Relaxed structures: U2Co3Al

In U2Co3Al, every Co atom was replaced by Fe, Ni or Ru. Each began in the structure of U2Co3Al, and the atoms and the lattice relaxed within its symmetry.

U2Co3Al (P63/mmc), relaxed in PBEsol:
{"group": "P6_3/mmc", "cell": {"a": 5.054, "c": 7.581}, "sites": [["Al", "2a", 0, 0, 0], ["Co", "6h", 0.1699, 0.3397, 0.75], ["U", "4f", "1/3", "2/3", 0.0708]]}

U2Co3Al (P63/mmc), relaxed in r2SCAN:
{"group": "P6_3/mmc", "cell": {"a": 5.078, "c": 7.634}, "sites": [["Al", "2a", 0, 0, 0], ["Co", "6h", 0.1694, 0.3389, 0.75], ["U", "4f", "1/3", "2/3", 0.0687]]}

U2Fe3Al (P63/mmc), spin-polarized, unstable to distortion according to a learned potential, relaxed in r2SCAN (doubtful):
{"group": "P6_3/mmc", "cell": {"a": 5.148, "c": 8.109}, "sites": [["Al", "2a", 0, 0, 0], ["Fe", "6h", 0.1704, 0.3408, 0.75], ["U", "4f", "1/3", "2/3", 0.0825]]}

U2Ni3Al (P63/mmc), spin-polarized, relaxed in r2SCAN (doubtful):
{"group": "P6_3/mmc", "cell": {"a": 5.239, "c": 7.636}, "sites": [["Al", "2a", 0, 0, 0], ["Ni", "6h", 0.1724, 0.3447, 0.75], ["U", "4f", "1/3", "2/3", 0.0769]]}

U2Ru3Al (P63/mmc), unstable to distortion according to a learned potential, relaxed in r2SCAN:
{"group": "P6_3/mmc", "cell": {"a": 5.593, "c": 7.416}, "sites": [["Al", "2a", 0, 0, 0], ["Ru", "6h", 0.1718, 0.3437, 0.75], ["U", "4f", "1/3", "2/3", 0.0676]]}
